Relaxed structures: Nb2WMo4

In Nb2WMo4, every W atom was replaced by Ti, Ru or Ta. Each began in the structure of Nb2WMo4, and the atoms and the lattice relaxed within its symmetry.

Nb2TiMo4 (R3m), relaxed in PBEsol:
{"group": "R3m", "cell": {"a": 4.471, "c": 19.254}, "sites": [["Mo", "3a", 0, 0, 0.2873], ["Mo", "3a", 0, 0, 0.716], ["Mo", "3a", 0, 0, 0.857], ["Mo", "3a", 0, 0, 0.9983], ["Nb", "3a", 0, 0, 0.4251], ["Nb", "3a", 0, 0, 0.5716], ["Ti", "3a", 0, 0, 0.1449]]}

Nb2RuMo4 (R3m), relaxed in PBEsol:
{"group": "R3m", "cell": {"a": 4.445, "c": 19.159}, "sites": [["Mo", "3a", 0, 0, 0.001], ["Mo", "3a", 0, 0, 0.1432], ["Mo", "3a", 0, 0, 0.285], ["Mo", "3a", 0, 0, 0.7136], ["Nb", "3a", 0, 0, 0.4283], ["Nb", "3a", 0, 0, 0.5723], ["Ru", "3a", 0, 0, 0.8567]]}

Nb2TaMo4 (R3m), relaxed in PBEsol:
{"group": "R3m", "cell": {"a": 4.503, "c": 19.334}, "sites": [["Mo", "3a", 0, 0, 0.287], ["Mo", "3a", 0, 0, 0.715], ["Mo", "3a", 0, 0, 0.8573], ["Mo", "3a", 0, 0, 0.9985], ["Nb", "3a", 0, 0, 0.4253], ["Nb", "3a", 0, 0, 0.5725], ["Ta", "3a", 0, 0, 0.1444]]}
